Computed properties of Ba4Cu2P3Cl3 (C2/m)

The starting structure is that of Sr2CuO3 (Immm), with Sr replaced by Ba and O replaced by equal parts of P and Cl in one ordered arrangement.

How was it computed?
The geometry is from PBEsol (VASP, 500 eV cutoff) under symmetry constraints. Values from the machine-learned potential SevenNet-l3i5 follow a separate relaxation.

Computing times, on virtual CPUs of a shared server
Method | k-points | One run
PBEsol (VASP) | 7×7×4 | 3.8 min on 12 CPUs
SevenNet-l3i5 | n/a | under 1 s on 1 CPU
One run is the wall time to compute the 12-atom cell from scratch, at fixed geometry with those k-points, plus any analysis of its bands, orbitals and charges, which differs between methods.

A machine-learned potential finds that this structure, once disturbed, distorts and gains at least 76 meV per atom. The formation energy's elemental references include orthorhombic P.

Where are the atoms?
data_Ba4Cu2P3Cl3
_symmetry_space_group_name_H-M 'C2/m'
_symmetry_Int_Tables_number 12
_cell_length_a 17.149
_cell_length_b 4.492
_cell_length_c 9.021
_cell_angle_alpha 90
_cell_angle_beta 99.62
_cell_angle_gamma 90
loop_
_atom_site_label
_atom_site_fract_x
_atom_site_fract_y
_atom_site_fract_z
P1 0.8353 0 0.1555
P2 0 0 0
Cl1 0 0 0.5
Cl2 0.1794 0 0.3601
Cu1 0.0362 0 0.7855
Ba1 0.3591 0 0.4058
Ba2 0.6448 0 0.0844

What is known of its stability?
At 0 K, SevenNet-l3i5 finds it unstable, with imaginary vibration at the zone centre (down to 60i cm⁻¹).

What does the calculation predict?
Property | PBEsol | SevenNet-l3i5
Band gap (eV) | 0.30 | n/a
Formation energy (eV/atom) | −1.222 | −1.276
Volume per atom (Å³) | 28.54 | 31.26
Bulk modulus (GPa) | n/a | 19
Harmonic-mean electron mass (m_e) | 0.416 | n/a
Harmonic-mean hole mass (m_e) | 0.78 | n/a

In PBEsol the gap is direct; the valence edge is mainly P p and Cu d.